Relaxed structures: Ti8Mo4CN3

Hydrostatic pressure was applied to Ti8Mo4CN3. The atoms and the lattice relaxed at each pressure.

Ti8Mo4CN3 (P-3m1), at 4 GPa, relaxed in r2SCAN:
{"group": "P-3m1", "cell": {"a": 2.903, "c": 28.291}, "sites": [["C", "1b", 0, 0, 0.5], ["Mo", "2d", "1/3", "2/3", 0.3738], ["Mo", "2d", "1/3", "2/3", 0.8755], ["N", "1a", 0, 0, 0], ["N", "2c", 0, 0, 0.2491], ["Ti", "2d", "1/3", "2/3", 0.0428], ["Ti", "2d", "1/3", "2/3", 0.2064], ["Ti", "2d", "1/3", "2/3", 0.5434], ["Ti", "2d", "1/3", "2/3", 0.7083]]}

Ti8Mo4CN3 (P-3m1), at 4 GPa, relaxed in PBEsol:
{"group": "P-3m1", "cell": {"a": 2.879, "c": 28.106}, "sites": [["C", "1b", 0, 0, 0.5], ["Mo", "2d", "1/3", "2/3", 0.3738], ["Mo", "2d", "1/3", "2/3", 0.8754], ["N", "1a", 0, 0, 0], ["N", "2c", 0, 0, 0.2492], ["Ti", "2d", "1/3", "2/3", 0.0425], ["Ti", "2d", "1/3", "2/3", 0.2067], ["Ti", "2d", "1/3", "2/3", 0.5435], ["Ti", "2d", "1/3", "2/3", 0.7084]]}

Ti8Mo4CN3 (P-3m1), at 8 GPa, relaxed in r2SCAN:
{"group": "P-3m1", "cell": {"a": 2.887, "c": 28.11}, "sites": [["C", "1b", 0, 0, 0.5], ["Mo", "2d", "1/3", "2/3", 0.3738], ["Mo", "2d", "1/3", "2/3", 0.8755], ["N", "1a", 0, 0, 0], ["N", "2c", 0, 0, 0.2491], ["Ti", "2d", "1/3", "2/3", 0.043], ["Ti", "2d", "1/3", "2/3", 0.2062], ["Ti", "2d", "1/3", "2/3", 0.5436], ["Ti", "2d", "1/3", "2/3", 0.708]]}

Ti8Mo4CN3 (P-3m1), at 8 GPa, relaxed in PBEsol:
{"group": "P-3m1", "cell": {"a": 2.864, "c": 27.916}, "sites": [["C", "1b", 0, 0, 0.5], ["Mo", "2d", "1/3", "2/3", 0.3739], ["Mo", "2d", "1/3", "2/3", 0.8754], ["N", "1a", 0, 0, 0], ["N", "2c", 0, 0, 0.2492], ["Ti", "2d", "1/3", "2/3", 0.0428], ["Ti", "2d", "1/3", "2/3", 0.2065], ["Ti", "2d", "1/3", "2/3", 0.5437], ["Ti", "2d", "1/3", "2/3", 0.7081]]}

Ti8Mo4CN3 (P-3m1), at 12 GPa, relaxed in r2SCAN:
{"group": "P-3m1", "cell": {"a": 2.872, "c": 27.938}, "sites": [["C", "1b", 0, 0, 0.5], ["Mo", "2d", "1/3", "2/3", 0.3739], ["Mo", "2d", "1/3", "2/3", 0.8754], ["N", "1a", 0, 0, 0], ["N", "2c", 0, 0, 0.2491], ["Ti", "2d", "1/3", "2/3", 0.0432], ["Ti", "2d", "1/3", "2/3", 0.206], ["Ti", "2d", "1/3", "2/3", 0.5438], ["Ti", "2d", "1/3", "2/3", 0.7078]]}

Ti8Mo4CN3 (P-3m1), at 12 GPa, relaxed in PBEsol:
{"group": "P-3m1", "cell": {"a": 2.85, "c": 27.736}, "sites": [["C", "1b", 0, 0, 0.5], ["Mo", "2d", "1/3", "2/3", 0.3739], ["Mo", "2d", "1/3", "2/3", 0.8754], ["N", "1a", 0, 0, 0], ["N", "2c", 0, 0, 0.2492], ["Ti", "2d", "1/3", "2/3", 0.043], ["Ti", "2d", "1/3", "2/3", 0.2063], ["Ti", "2d", "1/3", "2/3", 0.544], ["Ti", "2d", "1/3", "2/3", 0.7078]]}

Ti8Mo4CN3 (P-3m1), at 16 GPa, relaxed in r2SCAN:
{"group": "P-3m1", "cell": {"a": 2.858, "c": 27.776}, "sites": [["C", "1b", 0, 0, 0.5], ["Mo", "2d", "1/3", "2/3", 0.3739], ["Mo", "2d", "1/3", "2/3", 0.8754], ["N", "1a", 0, 0, 0], ["N", "2c", 0, 0, 0.2492], ["Ti", "2d", "1/3", "2/3", 0.0434], ["Ti", "2d", "1/3", "2/3", 0.2059], ["Ti", "2d", "1/3", "2/3", 0.544], ["Ti", "2d", "1/3", "2/3", 0.7076]]}

Ti8Mo4CN3 (P-3m1), at 16 GPa, relaxed in PBEsol:
{"group": "P-3m1", "cell": {"a": 2.836, "c": 27.567}, "sites": [["C", "1b", 0, 0, 0.5], ["Mo", "2d", "1/3", "2/3", 0.374], ["Mo", "2d", "1/3", "2/3", 0.8754], ["N", "1a", 0, 0, 0], ["N", "2c", 0, 0, 0.2493], ["Ti", "2d", "1/3", "2/3", 0.0432], ["Ti", "2d", "1/3", "2/3", 0.2061], ["Ti", "2d", "1/3", "2/3", 0.5442], ["Ti", "2d", "1/3", "2/3", 0.7076]]}
